Relaxed structures: OsP4

In OsP4, a fraction x of the Os atoms was replaced by Ru. Every composition used one cell of 15 atoms with 3 of these sites, and the atoms and the lattice relaxed.

OsP4 (P-1), relaxed in r2SCAN (VASP):
{"group": "P-1", "cell": {"a": 4.731, "b": 7.174, "c": 7.563, "alpha": 111.24, "beta": 90.35, "gamma": 100.43}, "sites": [["Os", "1a", 0, 0, 0], ["Os", "2i", 0.0591, 0.6282, 0.3283], ["P", "2i", 0.1798, 0.1615, 0.7849], ["P", "2i", 0.2065, 0.7037, 0.8766], ["P", "2i", 0.2731, 0.427, 0.4507], ["P", "2i", 0.3417, 0.9143, 0.5615], ["P", "2i", 0.3921, 0.1705, 0.2315], ["P", "2i", 0.4012, 0.6335, 0.1001]]}

OsP4 (P-1), relaxed in PBEsol (VASP):
{"group": "P-1", "cell": {"a": 4.712, "b": 7.152, "c": 7.54, "alpha": 111.33, "beta": 90.35, "gamma": 100.33}, "sites": [["Os", "1a", 0, 0, 0], ["Os", "2i", 0.0592, 0.6282, 0.3277], ["P", "2i", 0.1763, 0.162, 0.7857], ["P", "2i", 0.2036, 0.703, 0.8757], ["P", "2i", 0.2714, 0.4271, 0.4518], ["P", "2i", 0.3409, 0.9136, 0.5614], ["P", "2i", 0.392, 0.1689, 0.2303], ["P", "2i", 0.4009, 0.6333, 0.1009]]}

RuOs2P12 (P-1), relaxed in PBEsol (VASP):
{"group": "P-1", "cell": {"a": 4.705, "b": 7.146, "c": 7.538, "alpha": 111.42, "beta": 90.21, "gamma": 100.38}, "sites": [["Os", "2i", 0.0595, 0.6278, 0.3274], ["P", "2i", 0.1745, 0.1619, 0.7863], ["P", "2i", 0.2033, 0.7037, 0.8763], ["P", "2i", 0.2712, 0.4266, 0.4515], ["P", "2i", 0.3405, 0.9136, 0.5619], ["P", "2i", 0.3917, 0.1672, 0.2298], ["P", "2i", 0.4018, 0.6338, 0.1006], ["Ru", "1a", 0, 0, 0]]}

Ru2OsP12 (P1), relaxed in PBEsol (VASP):
15
Lattice="4.7009 0.0009 0.0036 -1.2888 7.0199 -0.0051 -0.0423 -2.7829 6.9878" pbc="T T T"
Ru 0.001 -0.001 0
P 1.072 4.16 0.703
P 3.361 1.733 0.877
P 2.792 5.29 1.496
P 1.615 0.536 1.607
Ru -0.544 3.493 2.286
P 2.966 -0.617 3.065
P 0.702 1.749 3.145
P 2.66 2.506 3.821
P 0.392 4.842 3.926
Os 3.913 0.747 4.697
P 1.756 3.704 5.377
P 0.581 -1.048 5.494
P 0.014 2.501 6.122
P 2.307 0.071 6.289

RuP4 (P-1), relaxed in r2SCAN (VASP):
{"group": "P-1", "cell": {"a": 4.726, "b": 7.163, "c": 7.539, "alpha": 111.11, "beta": 90.37, "gamma": 100.5}, "sites": [["P", "2i", 0.1795, 0.1616, 0.7849], ["P", "2i", 0.2066, 0.7042, 0.876], ["P", "2i", 0.2736, 0.4272, 0.4507], ["P", "2i", 0.3413, 0.9144, 0.5627], ["P", "2i", 0.3916, 0.1694, 0.232], ["P", "2i", 0.4018, 0.6318, 0.0989], ["Ru", "1a", 0, 0, 0], ["Ru", "2i", 0.0586, 0.6267, 0.329]]}
